Relaxed structures: Pt2Co3Ni2Al7

Shear strain was applied to Pt2Co3Ni2Al7 between [010] and [100]. The strain is the decrease of the right angle between them, in hundredths of a radian. Indices refer to the conventional cell of the ordered crystal (P2/m). Only the atoms relaxed in the strained cells.

Pt2Co3Ni2Al7 (P2/m), spin-polarized, relaxed in PBEsol (VASP):
{"group": "P2/m", "cell": {"a": 6.501, "b": 2.94, "c": 9.096, "beta": 97.59}, "sites": [["Al", "1b", 0, 0.5, 0], ["Al", "2n", 0.1286, 0.5, 0.7189], ["Al", "2n", 0.2648, 0.5, 0.4213], ["Al", "2n", 0.424, 0.5, 0.129], ["Co", "1c", 0, 0, 0.5], ["Co", "2m", 0.2825, 0, 0.9243], ["Ni", "2m", 0.1475, 0, 0.2073], ["Pt", "2m", 0.428, 0, 0.6442]]}

Pt2Co3Ni2Al7 (P2/m), spin-polarized, relaxed in vdW-DF2 (VASP) (doubtful):
{"group": "P2/m", "cell": {"a": 6.629, "b": 3.046, "c": 9.362, "beta": 98.07}, "sites": [["Al", "1b", 0, 0.5, 0], ["Al", "2n", 0.1286, 0.5, 0.7196], ["Al", "2n", 0.2637, 0.5, 0.4216], ["Al", "2n", 0.4238, 0.5, 0.1276], ["Co", "1c", 0, 0, 0.5], ["Co", "2m", 0.2806, 0, 0.9255], ["Ni", "2m", 0.1461, 0, 0.2076], ["Pt", "2m", 0.4293, 0, 0.646]]}

Pt2Co3Ni2Al7 (P2/m), +1.5% shear strain between [010] and [100], spin-polarized, relaxed in PBEsol (VASP):
{"group": "P-1", "cell": {"a": 2.94, "b": 6.501, "c": 9.096, "alpha": 82.41, "beta": 89.89, "gamma": 89.14}, "sites": [["Al", "1d", 0.5, 0, 0], ["Al", "2i", 0.499, 0.8714, 0.7189], ["Al", "2i", 0.4996, 0.2648, 0.5788], ["Al", "2i", 0.4997, 0.424, 0.871], ["Co", "1b", 0, 0, 0.5], ["Co", "2i", 0.0004, 0.2826, 0.0757], ["Ni", "2i", 0.0007, 0.8524, 0.2073], ["Pt", "2i", 0.0003, 0.5721, 0.6442]]}

Pt2Co3Ni2Al7 (P2/m), +1.5% shear strain between [010] and [100], spin-polarized, relaxed in vdW-DF2 (VASP) (doubtful):
{"group": "P-1", "cell": {"a": 3.048, "b": 6.628, "c": 9.362, "alpha": 81.91, "beta": 89.88, "gamma": 89.14}, "sites": [["Al", "1d", 0.5, 0, 0], ["Al", "2i", 0.4991, 0.2637, 0.5784], ["Al", "2i", 0.4992, 0.8714, 0.7196], ["Al", "2i", 0.4996, 0.4238, 0.8725], ["Co", "1b", 0, 0, 0.5], ["Co", "2i", 0.0003, 0.2806, 0.0746], ["Ni", "2i", 0.0012, 0.8539, 0.2076], ["Pt", "2i", 0.0005, 0.5707, 0.646]]}

Pt2Co3Ni2Al7 (P2/m), +3% shear strain between [010] and [100], spin-polarized, relaxed in PBEsol (VASP):
{"group": "P-1", "cell": {"a": 2.94, "b": 6.502, "c": 9.096, "alpha": 82.41, "beta": 89.77, "gamma": 88.28}, "sites": [["Al", "1d", 0.5, 0, 0], ["Al", "2i", 0.498, 0.8714, 0.7189], ["Al", "2i", 0.4992, 0.2647, 0.5788], ["Al", "2i", 0.4993, 0.424, 0.8711], ["Co", "1b", 0, 0, 0.5], ["Co", "2i", 0.0008, 0.2826, 0.0757], ["Ni", "2i", 0.0014, 0.8524, 0.2072], ["Pt", "2i", 0.0005, 0.5721, 0.6442]]}

Pt2Co3Ni2Al7 (P2/m), +3% shear strain between [010] and [100], spin-polarized, relaxed in vdW-DF2 (VASP) (doubtful):
{"group": "P-1", "cell": {"a": 3.048, "b": 6.628, "c": 9.362, "alpha": 81.91, "beta": 89.77, "gamma": 88.28}, "sites": [["Al", "1d", 0.5, 0, 0], ["Al", "2i", 0.4981, 0.2636, 0.5784], ["Al", "2i", 0.4984, 0.8714, 0.7196], ["Al", "2i", 0.4992, 0.4238, 0.8725], ["Co", "1b", 0, 0, 0.5], ["Co", "2i", 0.0006, 0.2807, 0.0746], ["Ni", "2i", 0.0024, 0.8539, 0.2076], ["Pt", "2i", 0.0011, 0.5708, 0.646]]}

Pt2Co3Ni2Al7 (P2/m), +4.5% shear strain between [010] and [100], spin-polarized, relaxed in PBEsol (VASP):
{"group": "P-1", "cell": {"a": 2.94, "b": 6.503, "c": 9.096, "alpha": 82.41, "beta": 89.66, "gamma": 87.42}, "sites": [["Al", "1d", 0.5, 0, 0], ["Al", "2i", 0.497, 0.8715, 0.7189], ["Al", "2i", 0.4988, 0.2646, 0.5788], ["Al", "2i", 0.499, 0.424, 0.8711], ["Co", "1b", 0, 0, 0.5], ["Co", "2i", 0.0012, 0.2826, 0.0758], ["Ni", "2i", 0.0021, 0.8523, 0.2072], ["Pt", "2i", 0.0007, 0.5722, 0.6442]]}

Pt2Co3Ni2Al7 (P2/m), +4.5% shear strain between [010] and [100], spin-polarized, relaxed in vdW-DF2 (VASP) (doubtful):
{"group": "P-1", "cell": {"a": 3.049, "b": 6.629, "c": 9.362, "alpha": 81.91, "beta": 89.65, "gamma": 87.42}, "sites": [["Al", "1d", 0.5, 0, 0], ["Al", "2i", 0.4971, 0.2635, 0.5784], ["Al", "2i", 0.4976, 0.8715, 0.7196], ["Al", "2i", 0.4988, 0.4237, 0.8725], ["Co", "1b", 0, 0, 0.5], ["Co", "2i", 0.0008, 0.2807, 0.0746], ["Ni", "2i", 0.0036, 0.8539, 0.2075], ["Pt", "2i", 0.0018, 0.5709, 0.646]]}
